Relaxed structures: In3Ga2PSb4

In In3Ga2PSb4, every Ga atom was replaced by B or Al. Each began in the structure of In3Ga2PSb4, and the atoms and the lattice relaxed within its symmetry.

In3Al2PSb4 (R3m), held on the lattice of In3Ga2PSb4, relaxed in PBE (VASP) (doubtful: the result may have an error that comes from the set-up or the analysis):
{"group": "R3m", "cell": {"a": 4.479, "c": 54.924}, "sites": [["Al", "3a", 0, 0, 0.1969], ["Al", "3a", 0, 0, 0.4052], ["In", "3a", 0, 0, 0.004], ["In", "3a", 0, 0, 0.599], ["In", "3a", 0, 0, 0.7955], ["P", "3a", 0, 0, 0.4485], ["Sb", "3a", 0, 0, 0.056], ["Sb", "3a", 0, 0, 0.2459], ["Sb", "3a", 0, 0, 0.6509], ["Sb", "3a", 0, 0, 0.848]]}
